Relaxed structures: PdAu

The amount of Ag in strained PdAu was varied, by putting it in place of one Au atom in cells of 32, 16 and 8 atoms. In each cell the atoms and the lattice normal to the strained plane relaxed.

PdAu (R-3m), under +0.8% of biaxial strain in the (0001) plane ({111} on the underlying cubic axes), relaxed in PBE (GPAW):
{"group": "R-3m", "cell": {"a": 2.84, "c": 14.18}, "sites": [["Au", "3a", 0, 0, 0], ["Pd", "3b", 0, 0, 0.5]]}

Ag substituting for Au in PdAu (R-3m), under +0.8% of biaxial strain in the (0001) plane ({111} on the underlying cubic axes), 6.25% Ag, relaxed in PBEsol (VASP):
{"group": "R-3m", "cell": {"a": 11.36, "c": 13.6}, "sites": [["Ag", "3a", 0, 0, 0], ["Au", "9e", 0, 0.5, 0], ["Au", "18f", 0, 0.2491, 0], ["Au", "18h", 0.0834, 0.1669, 0.6666], ["Pd", "3b", 0, 0, 0.5], ["Pd", "9d", 0, 0.5, 0.5], ["Pd", "18g", 0, 0.2502, 0.5], ["Pd", "18h", 0.0833, 0.1665, 0.1668]]}

Ag substituting for Au in PdAu (R-3m), under +0.8% of biaxial strain in the (0001) plane ({111} on the underlying cubic axes), 12.5% Ag, relaxed in PBEsol (VASP):
{"group": "R-3m", "cell": {"a": 5.68, "c": 27.203}, "sites": [["Ag", "3a", 0, 0, 0], ["Au", "3b", 0, 0, 0.5], ["Au", "9d", 0, 0.5, 0.5], ["Au", "9e", 0, 0.5, 0], ["Pd", "6c", 0, 0, 0.2503], ["Pd", "18h", 0, 0.5, 0.2501]]}

Ag substituting for Au in PdAu (R-3m), under +0.8% of biaxial strain in the (0001) plane ({111} on the underlying cubic axes), 25% Ag, relaxed in PBEsol (VASP):
{"group": "R-3m", "cell": {"a": 5.68, "c": 13.558}, "sites": [["Ag", "3a", 0, 0, 0], ["Au", "9e", 0, 0.5, 0], ["Pd", "3b", 0, 0, 0.5], ["Pd", "9d", 0, 0.5, 0.5]]}

Ag substituting for Au in PdAu (R-3m), under +0.8% of biaxial strain in the (0001) plane ({111} on the underlying cubic axes), 25% Ag, relaxed in PBE (GPAW):
{"group": "R-3m", "cell": {"a": 5.68, "c": 14.111}, "sites": [["Ag", "3a", 0, 0, 0], ["Au", "9e", 0, 0.5, 0], ["Pd", "3b", 0, 0, 0.5], ["Pd", "9d", 0, 0.5, 0.5]]}
